Relaxed structures: TiNi3

In TiNi3, a fraction x of the Ni atoms was replaced by Pd. Every composition used one cell of 8 atoms with 6 of these sites, and the atoms and the lattice relaxed.

TiNi3 (Pm-3m), relaxed in vdW-DF2 (VASP):
{"group": "Pm-3m", "cell": {"a": 3.688}, "sites": [["Ni", "3c", 0, 0.5, 0.5], ["Ti", "1a", 0, 0, 0]]}

TiNi3 (Pm-3m), relaxed in HISS (our DFT code):
{"group": "Pm-3m", "cell": {"a": 3.548}, "sites": [["Ni", "3c", 0, 0.5, 0.5], ["Ti", "1a", 0, 0, 0]]}

Ti2Ni5Pd (I4/mmm), relaxed in r2SCAN+rVV10 (our DFT code):
{"group": "I4/mmm", "cell": {"a": 5.139, "c": 7.208}, "sites": [["Ni", "2a", 0, 0, 0], ["Ni", "8f", 0.25, 0.25, 0.25], ["Pd", "2b", 0, 0, 0.5], ["Ti", "4c", 0, 0.5, 0]]}

TiNiPd2 (P4/mmm), relaxed in PBEsol (our DFT code):
{"group": "P4/mmm", "cell": {"a": 3.799, "c": 3.728}, "sites": [["Ni", "1c", 0.5, 0.5, 0], ["Pd", "2e", 0, 0.5, 0.5], ["Ti", "1a", 0, 0, 0]]}

TiNiPd2 (P4/mmm), relaxed in vdW-DF2 (VASP):
{"group": "P4/mmm", "cell": {"a": 3.959, "c": 3.874}, "sites": [["Ni", "1c", 0.5, 0.5, 0], ["Pd", "2e", 0, 0.5, 0.5], ["Ti", "1a", 0, 0, 0]]}

TiNiPd2 (P4/mmm), relaxed in r2SCAN+rVV10 (our DFT code):
{"group": "P4/mmm", "cell": {"a": 3.807, "c": 3.735}, "sites": [["Ni", "1c", 0.5, 0.5, 0], ["Pd", "2e", 0, 0.5, 0.5], ["Ti", "1a", 0, 0, 0]]}

TiNiPd2 (P4/mmm), relaxed in HISS (our DFT code):
{"group": "P4/mmm", "cell": {"a": 3.81, "c": 3.72}, "sites": [["Ni", "1c", 0.5, 0.5, 0], ["Pd", "2e", 0, 0.5, 0.5], ["Ti", "1a", 0, 0, 0]]}

TiNiPd2 (P4/mmm), relaxed in HSE06 (our DFT code):
{"group": "P4/mmm", "cell": {"a": 3.819, "c": 3.732}, "sites": [["Ni", "1c", 0.5, 0.5, 0], ["Pd", "2e", 0, 0.5, 0.5], ["Ti", "1a", 0, 0, 0]]}

Ti2NiPd5 (I4/mmm), relaxed in r2SCAN+rVV10 (our DFT code):
{"group": "I4/mmm", "cell": {"a": 5.438, "c": 7.624}, "sites": [["Ni", "2a", 0, 0, 0], ["Pd", "2b", 0, 0, 0.5], ["Pd", "8f", 0.25, 0.25, 0.25], ["Ti", "4c", 0, 0.5, 0]]}

TiPd3 (Pm-3m), relaxed in vdW-DF2 (VASP):
{"group": "Pm-3m", "cell": {"a": 4.033}, "sites": [["Pd", "3c", 0, 0.5, 0.5], ["Ti", "1a", 0, 0, 0]]}
